Relaxed structures: Nb6WPd

In Nb6WPd, one Nb atom in 24 (next to 12 Nb, 1 Pd and 1 W) was replaced by Ti, Zr or Mo. All runs used one cell of 32 atoms, in which the atoms and the lattice relaxed.

Ti substituting for Nb (next to 12 Nb, 1 Pd and 1 W) in Nb6WPd (I4/mmm), 1 in 24, relaxed in r2SCAN:
{"group": "I4mm", "cell": {"a": 6.504, "c": 26.186}, "sites": [["Nb", "2a", 0, 0, 0.373], ["Nb", "2a", 0, 0, 0.6268], ["Nb", "2a", 0, 0, 0.8732], ["Nb", "4b", 0, 0.5, 0.1233], ["Nb", "4b", 0, 0.5, 0.3765], ["Nb", "8c", 0.2491, 0.2491, 0.6884], ["Nb", "8c", 0.2497, 0.2497, 0.5616], ["Nb", "8c", 0.2497, 0.2497, 0.3117], ["Nb", "8c", 0.2497, 0.2497, 0.9384], ["Pd", "2a", 0, 0, 0.0009], ["Pd", "2a", 0, 0, 0.4995], ["Pd", "4b", 0, 0.5, 0.25], ["Ti", "2a", 0, 0, 0.1279], ["W", "2a", 0, 0, 0.2489], ["W", "2a", 0, 0, 0.7501], ["W", "4b", 0, 0.5, 0.4999]]}

Ti substituting for Nb (next to 12 Nb, 1 Pd and 1 W) in Nb6WPd (I4/mmm), 1 in 24, relaxed in PBEsol:
{"group": "I4mm", "cell": {"a": 6.46, "c": 25.898}, "sites": [["Nb", "2a", 0, 0, 0.3731], ["Nb", "2a", 0, 0, 0.6267], ["Nb", "2a", 0, 0, 0.8733], ["Nb", "4b", 0, 0.5, 0.1234], ["Nb", "4b", 0, 0.5, 0.3765], ["Nb", "8c", 0.2492, 0.2492, 0.6882], ["Nb", "8c", 0.2497, 0.2497, 0.3118], ["Nb", "8c", 0.2498, 0.2498, 0.5618], ["Nb", "8c", 0.2498, 0.2498, 0.9383], ["Pd", "2a", 0, 0, 0.0008], ["Pd", "2a", 0, 0, 0.4997], ["Pd", "4b", 0, 0.5, 0.25], ["Ti", "2a", 0, 0, 0.1278], ["W", "2a", 0, 0, 0.249], ["W", "2a", 0, 0, 0.7501], ["W", "4b", 0, 0.5, 0.5]]}

Ti substituting for Nb (next to 12 Nb, 1 Pd and 1 W) in Nb6WPd (I4/mmm), 1 in 24, relaxed in HSE06:
{"group": "I4mm", "cell": {"a": 6.469, "c": 26.2}, "sites": [["Nb", "2a", 0, 0, 0.3729], ["Nb", "2a", 0, 0, 0.627], ["Nb", "2a", 0, 0, 0.8731], ["Nb", "4b", 0, 0.5, 0.1232], ["Nb", "4b", 0, 0.5, 0.3766], ["Nb", "8c", 0.2489, 0.2489, 0.6884], ["Nb", "8c", 0.2496, 0.2496, 0.5615], ["Nb", "8c", 0.2497, 0.2497, 0.3118], ["Nb", "8c", 0.2497, 0.2497, 0.9383], ["Pd", "2a", 0, 0, 0.0009], ["Pd", "2a", 0, 0, 0.4993], ["Pd", "4b", 0, 0.5, 0.25], ["Ti", "2a", 0, 0, 0.1281], ["W", "2a", 0, 0, 0.2488], ["W", "2a", 0, 0, 0.7501], ["W", "4b", 0, 0.5, 0.4999]]}

Zr substituting for Nb (next to 12 Nb, 1 Pd and 1 W) in Nb6WPd (I4/mmm), 1 in 24, relaxed in r2SCAN:
{"group": "I4mm", "cell": {"a": 6.523, "c": 26.283}, "sites": [["Nb", "2a", 0, 0, 0.3735], ["Nb", "2a", 0, 0, 0.6269], ["Nb", "2a", 0, 0, 0.8731], ["Nb", "4b", 0, 0.5, 0.123], ["Nb", "4b", 0, 0.5, 0.3766], ["Nb", "8c", 0.2465, 0.2465, 0.5603], ["Nb", "8c", 0.2465, 0.2465, 0.6896], ["Nb", "8c", 0.2489, 0.2489, 0.9379], ["Nb", "8c", 0.2493, 0.2493, 0.3122], ["Pd", "2a", 0, 0, 0.0007], ["Pd", "2a", 0, 0, 0.4978], ["Pd", "4b", 0, 0.5, 0.2508], ["W", "2a", 0, 0, 0.2505], ["W", "2a", 0, 0, 0.7504], ["W", "4b", 0, 0.5, 0.4995], ["Zr", "2a", 0, 0, 0.1272]]}

Zr substituting for Nb (next to 12 Nb, 1 Pd and 1 W) in Nb6WPd (I4/mmm), 1 in 24, relaxed in PBEsol:
{"group": "I4mm", "cell": {"a": 6.479, "c": 25.983}, "sites": [["Nb", "2a", 0, 0, 0.3735], ["Nb", "2a", 0, 0, 0.6267], ["Nb", "2a", 0, 0, 0.8732], ["Nb", "4b", 0, 0.5, 0.1231], ["Nb", "4b", 0, 0.5, 0.3765], ["Nb", "8c", 0.2467, 0.2467, 0.6893], ["Nb", "8c", 0.2468, 0.2468, 0.5606], ["Nb", "8c", 0.2491, 0.2491, 0.9379], ["Nb", "8c", 0.2494, 0.2494, 0.3122], ["Pd", "2a", 0, 0, 0.0005], ["Pd", "2a", 0, 0, 0.4982], ["Pd", "4b", 0, 0.5, 0.2507], ["W", "2a", 0, 0, 0.2504], ["W", "2a", 0, 0, 0.7505], ["W", "4b", 0, 0.5, 0.4996], ["Zr", "2a", 0, 0, 0.1271]]}

Zr substituting for Nb (next to 12 Nb, 1 Pd and 1 W) in Nb6WPd (I4/mmm), 1 in 24, relaxed in HSE06:
{"group": "I4mm", "cell": {"a": 6.487, "c": 26.302}, "sites": [["Nb", "2a", 0, 0, 0.3735], ["Nb", "2a", 0, 0, 0.6272], ["Nb", "2a", 0, 0, 0.8729], ["Nb", "4b", 0, 0.5, 0.1228], ["Nb", "4b", 0, 0.5, 0.3767], ["Nb", "8c", 0.246, 0.246, 0.5602], ["Nb", "8c", 0.2464, 0.2464, 0.6897], ["Nb", "8c", 0.2486, 0.2486, 0.9378], ["Nb", "8c", 0.2492, 0.2492, 0.3123], ["Pd", "2a", 0, 0, 0.0009], ["Pd", "2a", 0, 0, 0.4974], ["Pd", "4b", 0, 0.5, 0.2509], ["W", "2a", 0, 0, 0.2505], ["W", "2a", 0, 0, 0.7504], ["W", "4b", 0, 0.5, 0.4995], ["Zr", "2a", 0, 0, 0.1273]]}

Mo substituting for Nb (next to 12 Nb, 1 Pd and 1 W) in Nb6WPd (I4/mmm), 1 in 24, relaxed in r2SCAN:
{"group": "I4mm", "cell": {"a": 6.508, "c": 26.094}, "sites": [["Mo", "2a", 0, 0, 0.1259], ["Nb", "2a", 0, 0, 0.3732], ["Nb", "2a", 0, 0, 0.6268], ["Nb", "2a", 0, 0, 0.8734], ["Nb", "4b", 0, 0.5, 0.1237], ["Nb", "4b", 0, 0.5, 0.3768], ["Nb", "8c", 0.2473, 0.2473, 0.0625], ["Nb", "8c", 0.2474, 0.2474, 0.1875], ["Nb", "8c", 0.2492, 0.2492, 0.4386], ["Nb", "8c", 0.2495, 0.2495, 0.8113], ["Pd", "2a", 0, 0, 0.5015], ["Pd", "2a", 0, 0, 0.9993], ["Pd", "4b", 0, 0.5, 0.2495], ["W", "2a", 0, 0, 0.2496], ["W", "2a", 0, 0, 0.7496], ["W", "4b", 0, 0.5, 0.0004]]}

Mo substituting for Nb (next to 12 Nb, 1 Pd and 1 W) in Nb6WPd (I4/mmm), 1 in 24, relaxed in PBEsol:
{"group": "I4mm", "cell": {"a": 6.463, "c": 25.825}, "sites": [["Mo", "2a", 0, 0, 0.126], ["Nb", "2a", 0, 0, 0.3734], ["Nb", "2a", 0, 0, 0.6266], ["Nb", "2a", 0, 0, 0.8736], ["Nb", "4b", 0, 0.5, 0.1237], ["Nb", "4b", 0, 0.5, 0.3766], ["Nb", "8c", 0.2476, 0.2476, 0.0626], ["Nb", "8c", 0.2476, 0.2476, 0.1874], ["Nb", "8c", 0.2494, 0.2494, 0.4385], ["Nb", "8c", 0.2497, 0.2497, 0.8115], ["Pd", "2a", 0, 0, 0.5013], ["Pd", "2a", 0, 0, 0.9995], ["Pd", "4b", 0, 0.5, 0.2496], ["W", "2a", 0, 0, 0.2496], ["W", "2a", 0, 0, 0.7496], ["W", "4b", 0, 0.5, 0.0004]]}

Mo substituting for Nb (next to 12 Nb, 1 Pd and 1 W) in Nb6WPd (I4/mmm), 1 in 24, relaxed in HSE06:
{"group": "I4mm", "cell": {"a": 6.476, "c": 26.073}, "sites": [["Mo", "2a", 0, 0, 0.1259], ["Nb", "2a", 0, 0, 0.373], ["Nb", "2a", 0, 0, 0.6268], ["Nb", "2a", 0, 0, 0.8734], ["Nb", "4b", 0, 0.5, 0.1237], ["Nb", "4b", 0, 0.5, 0.3769], ["Nb", "8c", 0.2468, 0.2468, 0.0628], ["Nb", "8c", 0.247, 0.247, 0.1873], ["Nb", "8c", 0.249, 0.249, 0.4386], ["Nb", "8c", 0.2493, 0.2493, 0.8113], ["Pd", "2a", 0, 0, 0.5019], ["Pd", "2a", 0, 0, 0.9991], ["Pd", "4b", 0, 0.5, 0.2494], ["W", "2a", 0, 0, 0.2496], ["W", "2a", 0, 0, 0.7496], ["W", "4b", 0, 0.5, 0.0005]]}
